Relaxed structures: Cs2UBr6

In Cs2UBr6, one U atom in 4 was replaced by Y, Gd or Ta. All runs used one cell of 36 atoms, in which the atoms and the lattice relaxed.

Cs2UBr6 (Fm-3m), spin-polarized, relaxed in PBEsol+U:
{"group": "Fm-3m", "cell": {"a": 11.033}, "sites": [["Br", "24e", 0, 0, 0.2509], ["Cs", "8c", 0.25, 0.25, 0.25], ["U", "4a", 0, 0, 0]]}

Gd substituting for U in Cs2UBr6 (Fm-3m), 1 in 4, spin-polarized, relaxed in PBEsol:
{"group": "Pm-3m", "cell": {"a": 11.0}, "sites": [["Br", "6e", 0, 0, 0.2538], ["Br", "6f", 0.247, 0.5, 0.5], ["Br", "12h", 0, 0.2524, 0.5], ["Cs", "8g", 0.2395, 0.2395, 0.2395], ["Gd", "1a", 0, 0, 0], ["U", "3c", 0, 0.5, 0.5]]}

Ta substituting for U in Cs2UBr6 (Fm-3m), 1 in 4, spin-polarized, relaxed in PBEsol:
{"group": "Pm-3m", "cell": {"a": 10.923}, "sites": [["Br", "6e", 0, 0, 0.2339], ["Br", "6f", 0.2516, 0.5, 0.5], ["Br", "12h", 0, 0.2479, 0.5], ["Cs", "8g", 0.2488, 0.2488, 0.2488], ["Ta", "1a", 0, 0, 0], ["U", "3c", 0, 0.5, 0.5]]}

Ta substituting for U in Cs2UBr6 (Fm-3m), 1 in 4, spin-polarized, relaxed in PBEsol+U:
{"group": "Pm-3m", "cell": {"a": 10.96}, "sites": [["Br", "6e", 0, 0, 0.2336], ["Br", "6f", 0.2516, 0.5, 0.5], ["Br", "12h", 0, 0.2469, 0.5], ["Cs", "8g", 0.2469, 0.2469, 0.2469], ["Ta", "1a", 0, 0, 0], ["U", "3c", 0, 0.5, 0.5]]}
